Relaxed structures: Ge15Si

Biaxial strain was applied to Ge15Si in the (0001) plane. Positive strain is tensile. The atoms and the rest of the lattice relaxed, so that the only stress is the imposed one.

Ge15Si (P3m1), relaxed in SCAN (GPAW):
{"group": "P3m1", "cell": {"a": 3.989, "c": 26.179}, "sites": [["Ge", "1a", 0, 0, 0.0778], ["Ge", "1a", 0, 0, 0.1722], ["Ge", "1a", 0, 0, 0.5796], ["Ge", "1b", "1/3", "2/3", 0.3286], ["Ge", "1b", "1/3", "2/3", 0.4229], ["Ge", "1b", "1/3", "2/3", 0.8269], ["Ge", "1b", "1/3", "2/3", 0.9212], ["Ge", "1c", "2/3", "1/3", 0.0463], ["Ge", "1c", "2/3", "1/3", 0.2037], ["Ge", "1c", "2/3", "1/3", 0.2971], ["Ge", "1c", "2/3", "1/3", 0.4543], ["Ge", "1c", "2/3", "1/3", 0.5477], ["Ge", "1c", "2/3", "1/3", 0.7016], ["Ge", "1c", "2/3", "1/3", 0.7952], ["Ge", "1c", "2/3", "1/3", 0.9528], ["Si", "1a", 0, 0, 0.6721]]}

Ge15Si (P3m1), -2.4% biaxial strain in the (0001) plane, relaxed in PBE (GPAW):
{"group": "P3m1", "cell": {"a": 3.961, "c": 26.839}, "sites": [["Ge", "1a", 0, 0, 0.0782], ["Ge", "1a", 0, 0, 0.1715], ["Ge", "1a", 0, 0, 0.5805], ["Ge", "1b", "1/3", "2/3", 0.3294], ["Ge", "1b", "1/3", "2/3", 0.4226], ["Ge", "1b", "1/3", "2/3", 0.8271], ["Ge", "1b", "1/3", "2/3", 0.9204], ["Ge", "1c", "2/3", "1/3", 0.0455], ["Ge", "1c", "2/3", "1/3", 0.2042], ["Ge", "1c", "2/3", "1/3", 0.2967], ["Ge", "1c", "2/3", "1/3", 0.4553], ["Ge", "1c", "2/3", "1/3", 0.5477], ["Ge", "1c", "2/3", "1/3", 0.7018], ["Ge", "1c", "2/3", "1/3", 0.7945], ["Ge", "1c", "2/3", "1/3", 0.953], ["Si", "1a", 0, 0, 0.6716]]}

Ge15Si (P3m1), -1.2% biaxial strain in the (0001) plane, relaxed in PBE (GPAW):
{"group": "P3m1", "cell": {"a": 4.01, "c": 26.723}, "sites": [["Ge", "1a", 0, 0, 0.0779], ["Ge", "1a", 0, 0, 0.1718], ["Ge", "1a", 0, 0, 0.5802], ["Ge", "1b", "1/3", "2/3", 0.3291], ["Ge", "1b", "1/3", "2/3", 0.4229], ["Ge", "1b", "1/3", "2/3", 0.8268], ["Ge", "1b", "1/3", "2/3", 0.9207], ["Ge", "1c", "2/3", "1/3", 0.0458], ["Ge", "1c", "2/3", "1/3", 0.2039], ["Ge", "1c", "2/3", "1/3", 0.2969], ["Ge", "1c", "2/3", "1/3", 0.455], ["Ge", "1c", "2/3", "1/3", 0.5479], ["Ge", "1c", "2/3", "1/3", 0.7016], ["Ge", "1c", "2/3", "1/3", 0.7948], ["Ge", "1c", "2/3", "1/3", 0.9528], ["Si", "1a", 0, 0, 0.6718]]}

Ge15Si (P3m1), +1.2% biaxial strain in the (0001) plane, relaxed in PBE (GPAW):
{"group": "P3m1", "cell": {"a": 4.108, "c": 26.478}, "sites": [["Ge", "1a", 0, 0, 0.0773], ["Ge", "1a", 0, 0, 0.1724], ["Ge", "1a", 0, 0, 0.5796], ["Ge", "1b", "1/3", "2/3", 0.3284], ["Ge", "1b", "1/3", "2/3", 0.4234], ["Ge", "1b", "1/3", "2/3", 0.8263], ["Ge", "1b", "1/3", "2/3", 0.9213], ["Ge", "1c", "2/3", "1/3", 0.0464], ["Ge", "1c", "2/3", "1/3", 0.2033], ["Ge", "1c", "2/3", "1/3", 0.2974], ["Ge", "1c", "2/3", "1/3", 0.4544], ["Ge", "1c", "2/3", "1/3", 0.5485], ["Ge", "1c", "2/3", "1/3", 0.701], ["Ge", "1c", "2/3", "1/3", 0.7954], ["Ge", "1c", "2/3", "1/3", 0.9523], ["Si", "1a", 0, 0, 0.6724]]}

Ge15Si (P3m1), +2.4% biaxial strain in the (0001) plane, relaxed in PBE (GPAW):
{"group": "P3m1", "cell": {"a": 4.156, "c": 26.395}, "sites": [["Ge", "1a", 0, 0, 0.0771], ["Ge", "1a", 0, 0, 0.1727], ["Ge", "1a", 0, 0, 0.5793], ["Ge", "1b", "1/3", "2/3", 0.3281], ["Ge", "1b", "1/3", "2/3", 0.4237], ["Ge", "1b", "1/3", "2/3", 0.826], ["Ge", "1b", "1/3", "2/3", 0.9216], ["Ge", "1c", "2/3", "1/3", 0.0466], ["Ge", "1c", "2/3", "1/3", 0.2031], ["Ge", "1c", "2/3", "1/3", 0.2976], ["Ge", "1c", "2/3", "1/3", 0.4542], ["Ge", "1c", "2/3", "1/3", 0.5486], ["Ge", "1c", "2/3", "1/3", 0.7009], ["Ge", "1c", "2/3", "1/3", 0.7956], ["Ge", "1c", "2/3", "1/3", 0.9521], ["Si", "1a", 0, 0, 0.6726]]}

Ge15Si (P3m1), +2.4% biaxial strain in the (0001) plane, relaxed in SCAN (GPAW):
{"group": "P3m1", "cell": {"a": 4.085, "c": 25.97}, "sites": [["Ge", "1a", 0, 0, 0.0774], ["Ge", "1a", 0, 0, 0.1727], ["Ge", "1a", 0, 0, 0.5788], ["Ge", "1b", "1/3", "2/3", 0.3277], ["Ge", "1b", "1/3", "2/3", 0.423], ["Ge", "1b", "1/3", "2/3", 0.8268], ["Ge", "1b", "1/3", "2/3", 0.9222], ["Ge", "1c", "2/3", "1/3", 0.047], ["Ge", "1c", "2/3", "1/3", 0.2029], ["Ge", "1c", "2/3", "1/3", 0.2973], ["Ge", "1c", "2/3", "1/3", 0.4535], ["Ge", "1c", "2/3", "1/3", 0.5479], ["Ge", "1c", "2/3", "1/3", 0.7014], ["Ge", "1c", "2/3", "1/3", 0.7963], ["Ge", "1c", "2/3", "1/3", 0.9526], ["Si", "1a", 0, 0, 0.6725]]}

Ge15Si (P3m1), +2.4% biaxial strain in the (0001) plane, other dimensions held, relaxed in PBE (GPAW):
{"group": "P3m1", "cell": {"a": 4.156, "c": 26.607}, "sites": [["Ge", "1a", 0, 0, 0.0772], ["Ge", "1a", 0, 0, 0.1726], ["Ge", "1a", 0, 0, 0.5795], ["Ge", "1b", "1/3", "2/3", 0.3283], ["Ge", "1b", "1/3", "2/3", 0.4236], ["Ge", "1b", "1/3", "2/3", 0.8261], ["Ge", "1b", "1/3", "2/3", 0.9214], ["Ge", "1c", "2/3", "1/3", 0.0465], ["Ge", "1c", "2/3", "1/3", 0.2033], ["Ge", "1c", "2/3", "1/3", 0.2975], ["Ge", "1c", "2/3", "1/3", 0.4544], ["Ge", "1c", "2/3", "1/3", 0.5486], ["Ge", "1c", "2/3", "1/3", 0.701], ["Ge", "1c", "2/3", "1/3", 0.7954], ["Ge", "1c", "2/3", "1/3", 0.9522], ["Si", "1a", 0, 0, 0.6724]]}
